Relaxed structures from a DFT study of interstitial Mo in AlF3 (R-3c)

They can include metastable forms and reference structures, such as a clean host or a free molecule. Learned potentials proposed many of the starting structures, and made any amorphous part.

A periodic cell (Al16F48Mo, charge -2, atomic moments summing to 1.8 μB), relaxed in r2SCAN:
65
Lattice="-4.884 -8.4593 0 -9.768 0 0 -4.884 -2.8198 -8.323" pbc="T T T"
Al -7.354 -7.081 -8.275
Al -12.24 -7.043 -8.29
F -11.106 -3.248 -7.404
F -13.677 -7.431 -7.259
F -13.616 -3.927 -7.257
F -14.307 -9.868 -7.188
F -9.365 -9.873 -7.165
F -16.128 -8.109 -7.208
F -11.256 -8.133 -7.219
F -8.781 -7.413 -7.207
F -11.814 -5.711 -7.179
F -6.903 -5.653 -7.23
F -8.821 -4.15 -7.107
F -6.528 -3.057 -6.854
Al -12.23 -4.184 -6.305
Al -14.695 -8.471 -6.185
Al -9.834 -8.485 -6.168
Al -7.414 -4.311 -6.03
F -12.484 -2.752 -5.296
F -10.913 -9.559 -5.178
F -15.691 -9.519 -5.173
F -10.285 -7.082 -5.155
F -15.048 -6.999 -5.224
F -10.75 -4.601 -5.225
F -13.27 -8.819 -5.134
F -8.442 -8.826 -5.139
F -8.314 -5.496 -5.078
F -13.215 -5.219 -5.1
F -5.931 -4.574 -5.085
F -7.982 -2.933 -4.985
Al -9.828 -5.671 -4.14
Al -4.888 -5.656 -4.111
Al -7.41 -1.463 -4.099
Al -2.491 -1.419 -4.041
F -4.229 -2.114 -3.6
F -6.868 -8.177 -3.516
F -11.063 -2.676 -3.316
F -13.619 -6.792 -3.17
F -11.772 -8.491 -3.108
F -8.915 -6.766 -3.054
F -11.276 -5.936 -3.14
F -6.392 -5.915 -3.141
F -9.29 -4.317 -3.086
F -6.482 -2.589 -3.067
F -4.489 -4.368 -2.967
F -8.806 -1.703 -3.019
F -2.766 -1.366 -2.202
Al -12.182 -7.059 -2.096
Al -7.391 -7.029 -2.092
Al -9.782 -2.916 -2.079
Al -4.933 -2.85 -2.129
F -5.255 -1.368 -1.218
F -13.234 -8.076 -1.079
F -10.749 -7.369 -1.09
F -7.784 -5.539 -1.079
F -5.076 -5.991 -1.03
F -12.509 -5.689 -0.991
F -10.817 -4.008 -1.047
F -5.962 -3.729 -0.954
F -3.535 -3.264 -0.979
F -8.364 -3.184 -1.011
F -10.251 -1.684 -0.993
Mo -2.235 -0.45 -0.515
Al -5.05 -7.571 -0.444
Al -9.628 -8.399 -0.094

A periodic cell (Al16F48Mo, charge -2, atomic moments summing to 1.8 μB), relaxed in r2SCAN:
65
Lattice="-4.884 -8.4593 0 -9.768 0 0 -4.884 -2.8198 -8.323" pbc="T T T"
Al -12.254 -7.096 -8.308
Al -4.993 -2.893 -8.306
Al -7.295 -7.016 -8.081
F -5.604 -4.502 -7.593
F -8.49 -3.931 -7.462
F -13.257 -3.701 -7.528
F -14.031 -9.99 -7.375
F -16.015 -8.546 -7.383
F -9.325 -9.919 -7.251
F -11.323 -8.223 -7.251
F -13.678 -7.455 -7.289
F -9.002 -7.483 -7.335
F -11.757 -5.71 -7.261
F -6.532 -2.497 -7.285
F -10.899 -3.293 -7.087
Al -6.846 -4.037 -6.361
Al -14.597 -8.703 -6.324
Al -12.189 -4.238 -6.274
Al -9.866 -8.548 -6.242
Mo -7.03 -6.369 -5.524
F -13.349 -5.297 -5.414
F -13.157 -8.973 -5.283
F -8.812 -5.327 -5.319
F -5.318 -3.536 -5.259
F -15.619 -9.772 -5.22
F -8.334 -8.806 -5.225
F -15.022 -7.463 -5.209
F -12.652 -2.824 -5.238
F -10.747 -9.553 -5.08
F -10.356 -7.172 -5.126
F -7.712 -2.93 -5.139
F -11.051 -4.653 -4.986
Al -5.072 -5.186 -4.416
Al -12.208 -1.462 -4.179
Al -9.941 -5.716 -4.096
Al -7.323 -1.502 -4.137
F -6.899 -8.444 -3.221
F -8.779 -6.746 -3.171
F -13.663 -6.551 -3.203
F -8.775 -1.916 -3.206
F -11.949 -8.492 -3.1
F -4.424 -4.194 -3.065
F -11.271 -2.578 -3.129
F -3.868 -1.748 -3.092
F -11.215 -6.058 -2.971
F -6.412 -5.849 -2.995
F -9.431 -4.322 -3.044
F -6.318 -2.484 -3.007
Al -12.371 -7.018 -2.056
Al -7.334 -7.041 -2.099
Al -9.814 -2.848 -2.076
Al -4.854 -2.855 -2.005
F -10.163 -1.241 -1.421
F -8.383 -8.18 -1.214
F -13.39 -8.019 -1.089
F -5.931 -7.373 -1.095
F -10.877 -7.565 -0.985
F -7.856 -5.678 -1.015
F -12.616 -5.588 -0.98
F -5.922 -3.954 -1.01
F -8.361 -3.161 -1.019
F -3.448 -3.158 -0.962
F -5.335 -1.493 -0.981
F -10.782 -3.814 -0.941
Al -4.788 -0.105 -0.015

A periodic cell (Al16F48Mo, charge -2), relaxed in r2SCAN:
65
Lattice="-4.884 -8.4593 0 -9.768 0 0 -4.884 -2.8198 -8.323" pbc="T T T"
Al -7.352 -7.088 -8.275
Al -12.248 -7.032 -8.3
F -11.11 -3.261 -7.398
F -13.675 -7.454 -7.271
F -14.248 -9.907 -7.221
F -9.364 -9.849 -7.207
F -16.119 -8.128 -7.21
F -11.257 -8.118 -7.225
F -8.777 -7.393 -7.204
F -11.81 -5.718 -7.171
F -6.915 -5.652 -7.232
F -13.626 -3.965 -7.24
F -8.819 -4.105 -7.09
F -6.461 -3.094 -6.834
Al -12.237 -4.198 -6.288
Al -14.683 -8.501 -6.199
Al -9.835 -8.488 -6.183
Al -7.407 -4.336 -6.017
F -12.487 -2.766 -5.282
F -15.668 -9.558 -5.191
F -10.911 -9.567 -5.183
F -8.446 -8.847 -5.164
F -15.025 -7.021 -5.238
F -10.75 -4.613 -5.21
F -13.26 -8.84 -5.144
F -10.275 -7.097 -5.141
F -8.319 -5.504 -5.07
F -13.198 -5.247 -5.091
F -5.918 -4.601 -5.093
F -7.958 -2.943 -4.99
Al -14.644 -5.677 -4.119
Al -9.826 -5.687 -4.12
Al -7.409 -1.471 -4.095
Al -2.495 -1.398 -4.037
F -6.875 -8.163 -3.576
F -4.198 -2.095 -3.573
F -11.123 -2.655 -3.273
F -13.617 -6.804 -3.169
F -6.378 -5.925 -3.155
F -11.784 -8.511 -3.091
F -11.275 -5.966 -3.127
F -9.318 -4.304 -3.084
F -6.468 -2.589 -3.074
F -8.897 -6.769 -3.028
F -4.484 -4.36 -3
F -8.822 -1.717 -3.024
F -2.806 -1.244 -2.167
Al -12.195 -7.079 -2.08
Al -7.34 -7.047 -2.086
Al -9.809 -2.906 -2.069
Al -4.921 -2.864 -2.132
F -5.246 -1.373 -1.218
F -13.284 -8.056 -1.073
F -10.749 -7.402 -1.083
F -5.056 -5.878 -1.062
F -7.776 -5.506 -1.115
F -12.485 -5.7 -0.983
F -10.807 -4.019 -1.03
F -5.976 -3.685 -0.953
F -3.516 -3.269 -1.006
F -8.398 -3.148 -0.988
F -10.363 -1.672 -1.011
Al -5.124 -7.459 -0.504
Mo -2.207 -0.376 -0.442
Al -9.655 -8.455 -0.1

A periodic cell (Al16F48Mo, charge -4), relaxed in r2SCAN:
65
Lattice="-4.884 -8.4593 0 -9.768 0 0 -4.884 -2.8198 -8.323" pbc="T T T"
Al -12.254 -7.023 -8.277
F -6.924 -5.576 -7.403
F -14.373 -9.675 -7.335
F -13.497 -3.901 -7.277
F -9.356 -9.868 -7.16
F -11.239 -8.069 -7.202
F -16.118 -7.957 -7.217
F -8.742 -7.436 -7.21
F -13.674 -7.315 -7.201
F -11.779 -5.692 -7.187
F -11.028 -3.172 -7.237
F -9.25 -4.863 -7.003
F -6.277 -3.204 -6.713
Al -7.739 -4.155 -6.386
Al -12.179 -4.184 -6.26
Al -9.8 -8.472 -6.187
Al -14.721 -8.417 -6.205
F -15.74 -9.51 -5.271
F -10.919 -9.527 -5.222
F -8.418 -8.855 -5.185
F -13.29 -8.799 -5.168
F -12.576 -2.815 -5.152
F -10.21 -7.078 -5.145
F -15.062 -7.047 -5.145
F -13.248 -5.254 -5.132
F -10.816 -4.627 -5.092
F -8.104 -2.844 -5.128
F -8.252 -5.381 -5.012
F -6.011 -4.66 -5.03
Al -7.413 -1.467 -4.184
Al -9.739 -5.669 -4.12
Al -4.952 -5.632 -4.1
Al -2.474 -1.436 -4.01
F -6.92 -8.258 -3.501
F -10.85 -2.654 -3.499
F -4.287 -1.87 -3.483
F -11.79 -8.494 -3.153
F -13.572 -6.702 -3.156
F -6.5 -2.612 -3.173
F -11.192 -5.988 -3.1
F -8.867 -6.777 -3.032
F -6.346 -6.024 -3.007
F -9.232 -4.328 -3.028
F -4.498 -4.262 -3.048
F -8.728 -1.682 -3.026
F -2.53 -1.661 -2.2
Al -12.158 -7.093 -2.071
Al -9.751 -2.876 -2.119
Al -4.996 -2.806 -2.133
Al -7.433 -7.144 -1.934
F -5.366 -1.399 -1.171
F -13.305 -8.023 -1.098
F -10.74 -7.474 -1.086
F -10.878 -3.912 -1.144
F -4.981 -5.887 -0.958
F -12.41 -5.698 -0.977
F -7.846 -5.529 -1.023
F -6.05 -3.743 -1.037
F -3.649 -3.336 -1.008
F -8.385 -3.171 -0.991
F -10.125 -1.608 -1.049
Mo -2.145 -0.563 -0.453
Al -5.174 -7.486 -0.425
Al -9.45 -8.441 -0.037
Al -2.502 -4.219 -0.004

A periodic cell (Al16F48Mo, charge -4, atomic moments summing to 1.6 μB), relaxed in r2SCAN:
65
Lattice="-4.884 -8.4593 0 -9.768 0 0 -4.884 -2.8198 -8.323" pbc="T T T"
Al -7.359 -7.08 -8.287
Al -12.247 -7.003 -8.275
F -14.346 -9.746 -7.262
F -13.691 -7.368 -7.25
F -13.528 -3.935 -7.25
F -11.049 -3.219 -7.326
F -9.378 -9.902 -7.155
F -16.136 -8.105 -7.195
F -11.259 -8.093 -7.206
F -8.735 -7.533 -7.233
F -6.927 -5.734 -7.219
F -11.819 -5.712 -7.144
F -9.373 -5.122 -6.986
F -6.433 -3.208 -6.741
Al -7.912 -4.238 -6.552
Al -12.184 -4.182 -6.259
Al -9.821 -8.497 -6.188
Al -14.71 -8.44 -6.18
F -15.678 -9.528 -5.168
F -10.929 -9.537 -5.203
F -13.266 -8.772 -5.152
F -10.181 -7.053 -5.179
F -15.03 -7.014 -5.184
F -12.494 -2.752 -5.243
F -8.183 -2.824 -5.168
F -8.446 -8.855 -5.143
F -13.135 -5.257 -5.078
F -10.779 -4.539 -5.095
F -8.203 -5.28 -4.999
F -5.809 -4.547 -5.015
Al -9.72 -5.622 -4.169
Al -7.448 -1.525 -4.188
Al -4.875 -5.611 -4.122
Al -2.507 -1.406 -3.992
F -4.259 -2.07 -3.593
F -6.895 -8.183 -3.544
F -11.07 -2.65 -3.282
F -13.574 -6.755 -3.159
F -11.18 -6.008 -3.163
F -6.515 -2.637 -3.15
F -11.8 -8.54 -3.137
F -8.833 -6.716 -3.081
F -6.319 -5.933 -3.075
F -9.294 -4.279 -3.028
F -4.423 -4.344 -2.952
F -8.813 -1.704 -3.037
F -2.785 -1.355 -2.164
Al -12.13 -7.092 -2.117
Al -7.343 -7.032 -2.058
Al -4.944 -2.847 -2.14
Al -9.788 -2.872 -2.045
F -5.312 -1.367 -1.275
F -13.209 -8.028 -1.063
F -10.712 -7.439 -1.111
F -7.789 -5.465 -1.083
F -12.384 -5.693 -1.03
F -10.788 -3.983 -1.023
F -5.997 -3.691 -0.974
F -3.543 -3.317 -1.018
F -8.361 -3.115 -0.985
F -10.265 -1.65 -0.971
F -4.933 -5.838 -0.939
Al -5.078 -7.463 -0.5
Mo -2.243 -0.379 -0.437
Al -9.546 -8.439 -0.064

A periodic cell (Al16F48Mo, charge -3, atomic moments summing to 0.9 μB), relaxed in r2SCAN:
65
Lattice="-4.884 -8.4593 0 -9.768 0 0 -4.884 -2.8198 -8.323" pbc="T T T"
Al -7.352 -7.078 -8.279
Al -12.237 -7.027 -8.303
F -11.082 -3.259 -7.39
F -13.681 -7.42 -7.267
F -14.314 -9.854 -7.175
F -9.403 -9.866 -7.225
F -16.136 -8.106 -7.191
F -11.269 -8.106 -7.221
F -8.785 -7.399 -7.219
F -11.792 -5.726 -7.158
F -6.899 -5.672 -7.231
F -13.584 -3.966 -7.23
F -8.881 -4.252 -7.014
F -6.487 -3.126 -6.816
Al -12.197 -4.192 -6.295
Al -14.693 -8.464 -6.185
Al -9.845 -8.502 -6.208
Al -7.429 -4.332 -6.033
F -12.464 -2.771 -5.275
F -10.935 -9.553 -5.192
F -15.671 -9.523 -5.163
F -8.452 -8.889 -5.227
F -10.257 -7.103 -5.151
F -15.031 -7 -5.22
F -10.746 -4.624 -5.191
F -13.272 -8.81 -5.126
F -13.203 -5.229 -5.079
F -5.94 -4.595 -5.067
F -8.285 -5.521 -5.026
F -7.994 -2.93 -4.987
Al -9.814 -5.692 -4.117
Al -4.887 -5.656 -4.099
Al -7.419 -1.468 -4.101
Al -2.498 -1.401 -4.059
F -6.985 -8.137 -3.629
F -4.263 -2.092 -3.633
F -11.04 -2.685 -3.32
F -13.613 -6.781 -3.162
F -11.789 -8.504 -3.095
F -11.278 -5.965 -3.133
F -6.369 -5.927 -3.128
F -9.286 -4.316 -3.077
F -6.493 -2.597 -3.077
F -8.939 -6.763 -3.013
F -4.48 -4.34 -2.984
F -8.812 -1.697 -3.008
F -2.75 -1.381 -2.267
Al -12.192 -7.077 -2.066
Al -7.385 -7.058 -2.064
Al -9.784 -2.916 -2.067
Al -4.922 -2.826 -2.141
F -5.258 -1.35 -1.251
F -13.29 -8.034 -1.067
F -10.766 -7.385 -1.067
F -7.785 -5.47 -1.125
F -5.028 -5.853 -1.026
F -12.483 -5.685 -0.985
F -10.8 -4.045 -1.048
F -3.518 -3.256 -0.996
F -8.352 -3.147 -1.006
F -5.958 -3.669 -0.948
F -10.26 -1.756 -0.923
Al -5.182 -7.46 -0.538
Mo -2.162 -0.44 -0.54
Al -9.561 -8.395 -0.102

A periodic cell (Al16F48Mo, charge -3, atomic moments summing to 1 μB), relaxed in r2SCAN:
65
Lattice="-4.884 -8.4593 0 -9.768 0 0 -4.884 -2.8198 -8.323" pbc="T T T"
Al -14.534 -11.203 -8.287
Al -16.974 -6.941 -8.32
Al -12.04 -7.117 -8.247
F -15.899 -8.035 -7.404
F -14.13 -9.782 -7.293
F -8.597 -7.557 -7.338
F -8.575 -3.799 -7.308
F -11.095 -3.157 -7.292
F -6.093 -3.229 -7.325
F -11.106 -8.186 -7.23
F -13.461 -7.378 -7.151
F -11.623 -5.654 -7.244
F -6.812 -5.661 -7.166
F -9.342 -9.978 -7.126
F -13.51 -3.937 -7.14
Al -7.128 -4.157 -6.252
Al -9.722 -8.541 -6.161
Al -14.59 -8.394 -6.237
Al -12.079 -4.231 -6.2
F -15.825 -9.264 -5.317
F -9.967 -6.948 -5.327
F -14.969 -6.972 -5.187
F -8.17 -5.228 -5.248
F -10.742 -4.696 -5.196
F -5.703 -4.565 -5.193
F -12.574 -2.773 -5.245
F -7.332 -2.797 -5.191
F -9.66 -2.69 -5.186
F -13.321 -8.884 -5.134
F -8.28 -8.707 -5.147
F -13.077 -5.308 -5.128
F -10.643 -9.361 -5.016
Al -7.341 -9.826 -4.184
Al -9.58 -5.614 -4.183
Al -14.521 -5.594 -4.113
Al -8.554 -1.977 -4.125
F -6.811 -8.408 -3.176
F -8.584 -6.75 -3.179
F -11.026 -6.032 -3.203
F -9.162 -4.331 -3.157
F -11.315 -2.538 -3.239
F -6.202 -5.928 -3.102
F -4.296 -4.187 -3.082
F -3.846 -1.697 -3.085
F -13.541 -6.614 -3.043
F -6.228 -2.605 -2.877
F -11.796 -8.367 -2.836
Al -7.193 -7.05 -2.067
Al -12.04 -6.874 -2.039
Al -4.786 -2.808 -2.017
Mo -7.956 -1.527 -1.884
Al -10.247 -2.034 -1.846
F -12.358 -5.305 -1.276
F -8.314 -8.009 -1.067
F -1.88 -1.339 -1.142
F -5.767 -7.329 -1.032
F -10.592 -7.225 -0.977
F -7.606 -5.691 -0.979
F -10.69 -3.604 -0.972
F -5.24 -1.351 -0.974
F -5.687 -3.983 -0.916
F -8.159 -3.35 -0.899
F -3.469 -3.096 -0.89
F -12.944 -7.477 -0.654
Al -9.51 -0.083 -0.143

A periodic cell (Al16F48Mo, charge -3, atomic moments summing to 2.6 μB), relaxed in r2SCAN:
65
Lattice="-4.884 -8.4593 0 -9.768 0 0 -4.884 -2.8198 -8.323" pbc="T T T"
Al -14.501 -11.192 -8.285
Al -12.078 -7.066 -8.261
Al -17.022 -6.989 -8.288
F -9.25 -9.865 -7.294
F -14.107 -9.786 -7.277
F -15.933 -8.05 -7.328
F -8.558 -3.816 -7.306
F -11.071 -3.154 -7.31
F -6.111 -3.161 -7.253
F -11.13 -8.151 -7.236
F -13.487 -7.374 -7.151
F -8.649 -7.434 -7.237
F -6.742 -5.661 -7.236
F -11.618 -5.642 -7.227
F -13.507 -3.898 -7.183
Al -7.132 -4.225 -6.269
Al -9.749 -8.53 -6.174
Al -14.564 -8.431 -6.193
Al -12.069 -4.206 -6.23
F -8.203 -5.383 -5.372
F -12.575 -2.748 -5.281
F -9.725 -2.7 -5.271
F -10.605 -9.581 -5.189
F -15.828 -9.243 -5.238
F -10.092 -7.032 -5.18
F -13.079 -5.267 -5.159
F -10.744 -4.717 -5.208
F -5.713 -4.642 -5.219
F -13.293 -8.976 -5.135
F -8.306 -8.695 -5.146
F -14.907 -7.008 -5.137
F -7.377 -2.956 -5.123
Al -7.378 -9.822 -4.173
Al -9.569 -5.604 -4.209
Al -14.48 -5.605 -4.11
Al -8.615 -2.192 -4.105
F -8.967 -4.208 -3.375
F -8.582 -6.684 -3.16
F -11.405 -2.581 -3.217
F -6.86 -8.427 -3.115
F -13.411 -6.584 -3.063
F -6.156 -5.962 -3.096
F -10.948 -5.769 -3.06
F -4.348 -4.172 -3.104
F -3.898 -1.695 -3.106
F -11.455 -8.258 -2.929
F -6.317 -2.556 -2.837
Al -7.195 -7.014 -2.057
Al -11.9 -6.858 -2.045
Al -4.856 -2.79 -2.023
Mo -8.236 -1.118 -1.962
Al -10.376 -2.131 -1.778
F -12.48 -5.449 -1.112
F -8.256 -7.987 -1.031
F -5.784 -7.278 -1.002
F -10.465 -7.123 -0.966
F -7.633 -5.635 -1.012
F -10.737 -3.744 -1.02
F -1.97 -1.415 -1.042
F -5.18 -1.327 -0.97
F -5.702 -3.973 -0.906
F -8.139 -3.238 -0.893
F -3.487 -3.183 -0.945
F -12.696 -7.731 -0.703
Al -9.608 -0.039 -0.073

A periodic cell (Al38F114Mo, charge +4, atomic moments summing to 1.9 μB), relaxed in r2SCAN:
153
Lattice="0 0 -12.4844 7.326 9.8692 4.1615 12.21 -1.4099 -4.1615" pbc="T T T"
F 12.624 -0.009 -15.65
Al 12.162 1.217 -14.535
F 13.601 1.128 -13.551
F 6.29 0.304 -13.479
F 11.135 0.403 -13.461
F 8.721 1.07 -13.486
F 16.183 5.302 -13.519
Al 4.861 0.018 -12.435
Al 9.69 -0.036 -12.424
Al 12.244 4.354 -12.399
F 10.797 3.796 -11.582
F 10.763 -1.104 -11.462
F 8.337 3.173 -11.452
F 13.226 3.173 -11.536
F 15.672 3.908 -11.462
F 15.665 7.391 -11.459
F 18.097 8.164 -11.476
F 3.408 -0.297 -11.436
F 8.272 -0.347 -11.416
F 5.345 1.398 -11.389
F 10.161 1.377 -11.41
F 3.481 3.082 -11.382
F 5.874 3.903 -11.432
F 12.631 5.712 -11.407
Al 9.749 2.801 -10.405
Al 14.674 2.831 -10.417
Al 12.2 7.135 -10.36
Al 17.116 7.072 -10.433
Al 4.959 2.793 -10.329
F 1.989 0.037 -9.388
F 11.75 -0.024 -9.403
F 13.621 1.778 -9.403
F 11.201 2.498 -9.36
F 4.479 4.232 -9.357
F 9.389 4.263 -9.421
F 14.214 4.257 -9.383
F 6.357 5.953 -9.362
F 16.127 5.995 -9.381
F 8.747 6.765 -9.39
F 16.667 8.474 -9.377
F 6.851 -0.042 -9.32
F 8.756 1.745 -9.346
F 3.88 1.755 -9.332
F 6.363 2.492 -9.307
F 11.213 6.004 -9.335
F 13.646 6.752 -9.346
F 11.74 8.505 -9.33
Al 12.204 1.345 -8.391
Al 9.717 5.691 -8.383
Al 14.709 5.681 -8.379
Al 2.457 1.402 -8.301
Al 7.341 1.381 -8.294
Al 4.952 5.619 -8.288
F 3.474 0.321 -7.276
F 8.345 0.258 -7.325
F 13.248 0.356 -7.311
F 10.789 1.045 -7.294
F 0.998 1.083 -7.314
F 2.851 2.831 -7.299
F 12.668 2.769 -7.274
F 5.903 4.524 -7.263
F 10.71 4.554 -7.265
F 15.666 4.578 -7.303
F 8.343 5.271 -7.307
F 13.232 5.362 -7.27
F 10.181 7.048 -7.277
F 15.052 7.041 -7.258
F 5.346 7.051 -7.28
F 8.3 8.793 -7.338
F 5.907 1.087 -7.24
F 7.801 2.78 -7.231
F 13.155 8.761 -7.222
Al 12.208 4.227 -6.539
Al 9.768 -0.102 -6.317
Al 7.333 4.215 -6.254
Al 9.709 8.501 -6.295
Al 4.887 0.077 -6.165
Al 14.616 8.448 -6.225
F 9.26 1.31 -5.276
F 16.663 5.62 -5.25
F 11.184 -0.322 -5.23
F 4.432 1.463 -5.172
F 14.262 1.505 -5.243
F 6.367 3.15 -5.168
F 3.886 3.923 -5.207
F 8.836 3.862 -5.188
F 6.972 5.631 -5.208
F 8.79 7.4 -5.225
F 18.535 7.352 -5.248
F 11.165 8.144 -5.227
F 16.034 8.081 -5.185
F 6.356 8.161 -5.249
F 6.323 -0.288 -5.147
F 11.265 3.067 -5.077
F 13.54 3.969 -5.087
F 13.566 7.3 -5.148
F 11.735 5.417 -5.011
Al 9.518 2.595 -4.212
Al 14.964 2.709 -4.192
Al 17.111 7.012 -4.222
Al 7.346 7.089 -4.219
Al 4.895 2.858 -4.149
Al 12.158 7.31 -4.116
Mo 12.184 4.075 -3.526
F 13.247 2.425 -3.286
F 10.752 1.75 -3.161
F 5.364 4.276 -3.159
F 15.615 6.638 -3.18
F 5.93 6.77 -3.177
F 17.538 8.382 -3.154
F 2.924 0.046 -3.098
F 7.779 0.045 -3.105
F 5.878 1.76 -3.092
F 3.465 2.547 -3.093
F 14.956 4.171 -3.117
F 10.274 4.254 -3.134
F 8.385 5.99 -3.146
F 10.802 6.701 -3.113
F 7.807 8.458 -3.143
F 8.29 2.523 -3.036
F 13.107 5.859 -3.05
F 12.699 8.489 -3.015
Al 4.968 5.694 -2.166
Al 2.47 1.433 -2.096
Al 7.331 9.853 -2.111
Al 7.256 1.387 -2.007
Al 14.799 5.688 -1.967
Al 9.658 5.8 -1.957
F 11.914 3.091 -1.57
F 1.418 0.396 -1.06
F 3.978 4.596 -1.091
F 8.785 4.571 -1.06
F 6.363 5.33 -1.076
F 11.209 5.35 -1.083
F 14.221 7.075 -1.059
F 16.082 8.755 -1.062
F 3.866 1.137 -0.986
F 6.873 2.827 -1.008
F 13.663 4.64 -1.033
F 9.288 7.153 -0.991
F 11.193 8.825 -1.025
F 8.758 9.59 -1.03
Al 19.509 8.425 -0.078
Al 7.308 4.237 0.013
Al 14.662 8.499 0.029
Al 9.76 8.551 0.05
F 7.771 5.655 1.009
F 5.861 7.334 1.003
F 10.772 7.426 1.053
F 8.315 8.181 1.054
F 13.229 8.162 1.064
Al 7.307 7.052 2.044
F 6.842 8.458 3.069

A periodic cell (Al38F114Mo, charge +2, atomic moments summing to 1.9 μB), relaxed in r2SCAN:
153
Lattice="0 0 -12.4844 7.326 9.8692 4.1615 12.21 -1.4099 -4.1615" pbc="T T T"
F 12.606 0.048 -15.621
Al 12.174 1.346 -14.491
F 6.311 0.301 -13.482
F 11.201 0.303 -13.467
F 8.751 1.058 -13.498
F 13.662 1.103 -13.544
F 11.817 2.828 -13.546
F 16.121 5.317 -13.466
Al 4.874 -0.002 -12.454
Al 9.747 -0.023 -12.445
Al 12.213 4.23 -12.45
F 3.416 -0.308 -11.457
F 10.767 -1.105 -11.43
F 8.318 -0.336 -11.415
F 5.328 1.393 -11.399
F 10.19 1.394 -11.416
F 3.463 3.073 -11.359
F 8.345 3.159 -11.433
F 13.243 3.178 -11.438
F 5.89 3.891 -11.419
F 10.787 3.865 -11.437
F 15.681 3.896 -11.416
F 12.611 5.647 -11.437
F 15.665 7.377 -11.438
F 18.095 8.157 -11.444
Al 9.763 2.81 -10.384
Al 14.668 2.818 -10.384
Al 12.209 7.062 -10.384
Al 17.121 7.064 -10.41
Al 4.939 2.795 -10.337
F 11.751 -0.042 -9.367
F 1.966 0.053 -9.379
F 13.627 1.732 -9.376
F 9.343 4.255 -9.376
F 16.143 5.967 -9.367
F 13.67 6.703 -9.376
F 8.745 6.767 -9.367
F 6.887 -0.004 -9.337
F 3.903 1.735 -9.312
F 8.767 1.745 -9.336
F 6.357 2.493 -9.32
F 11.199 2.481 -9.319
F 4.482 4.227 -9.336
F 14.236 4.226 -9.32
F 6.334 5.977 -9.347
F 11.205 5.983 -9.32
F 16.667 8.449 -9.347
F 11.785 8.457 -9.337
Al 12.199 1.329 -8.354
Al 9.708 5.694 -8.355
Al 14.733 5.667 -8.355
Al 2.448 1.413 -8.3
Al 7.338 1.4 -8.292
Al 4.92 5.63 -8.283
F 3.459 0.333 -7.257
F 8.333 0.29 -7.296
F 13.229 0.335 -7.273
F 1.004 1.077 -7.276
F 10.776 1.055 -7.259
F 2.865 2.825 -7.272
F 12.702 2.761 -7.301
F 5.906 4.548 -7.254
F 10.696 4.541 -7.301
F 15.682 4.572 -7.259
F 8.333 5.299 -7.272
F 13.241 5.386 -7.302
F 5.347 7.054 -7.268
F 10.183 7.062 -7.258
F 15.078 7.055 -7.271
F 8.305 8.818 -7.294
F 5.904 1.094 -7.238
F 7.786 2.801 -7.246
F 13.19 8.778 -7.247
Al 12.212 4.229 -6.6
Al 9.746 -0.066 -6.26
Al 9.727 8.516 -6.26
Al 4.883 0.056 -6.175
Al 7.33 4.213 -6.229
Al 14.64 8.467 -6.229
F 6.32 -0.31 -5.15
F 11.169 -0.321 -5.197
F 9.184 1.276 -5.166
F 4.436 1.437 -5.159
F 14.274 1.451 -5.177
F 6.334 3.144 -5.175
F 8.776 3.836 -5.177
F 3.878 3.897 -5.175
F 6.954 5.631 -5.186
F 16.677 5.601 -5.198
F 8.794 7.41 -5.198
F 13.59 7.404 -5.176
F 18.528 7.352 -5.214
F 6.353 8.138 -5.214
F 16.056 8.084 -5.186
F 11.17 8.331 -5.165
F 11.093 2.83 -5.142
F 13.988 3.96 -5.14
F 11.561 5.901 -5.141
Al 12.188 -1.397 -4.178
Al 17.099 7.021 -4.178
Al 7.353 7.066 -4.178
Al 9.585 2.632 -4.144
Al 4.892 2.832 -4.131
Al 14.913 2.752 -4.143
Mo 12.213 4.23 -4.108
Al 12.144 7.305 -4.143
F 13.172 2.546 -3.2
F 10.275 4.241 -3.201
F 13.193 5.902 -3.201
F 2.882 0.017 -3.091
F 7.756 0.007 -3.096
F 5.873 1.743 -3.077
F 3.454 2.52 -3.085
F 5.355 4.249 -3.134
F 8.395 5.981 -3.137
F 5.932 6.731 -3.132
F 15.64 6.66 -3.137
F 17.52 8.42 -3.132
F 7.791 8.452 -3.12
F 10.702 1.747 -3.022
F 8.261 2.518 -3.038
F 15.121 4.162 -3.021
F 10.818 6.781 -3.021
F 12.706 8.508 -3.036
Al 2.46 1.419 -2.067
Al 4.958 5.651 -2.099
Al 7.331 9.843 -2.087
Al 7.283 1.379 -2.014
Al 14.731 5.637 -2.006
Al 9.735 5.706 -2.007
F 8.781 4.538 -1.06
F 13.625 4.588 -1.062
F 6.394 5.324 -1.056
F 11.197 5.274 -1.062
F 14.197 7.048 -1.06
F 16.071 8.723 -1.055
F 1.421 0.385 -1.024
F 3.884 1.091 -1.013
F 6.881 2.806 -0.99
F 4.077 4.493 -1.004
F 9.318 7.071 -0.983
F 11.198 8.814 -1.012
F 8.756 9.544 -1.024
Al 7.331 4.226 0.023
Al 9.764 8.492 0.039
Al 14.652 8.46 0.023
F 7.763 5.645 1.047
F 5.872 7.36 1.04
F 10.769 7.399 1.068
F 13.221 8.115 1.051
F 8.317 8.15 1.054
Al 7.306 7.063 2.074
F 6.876 8.48 3.108
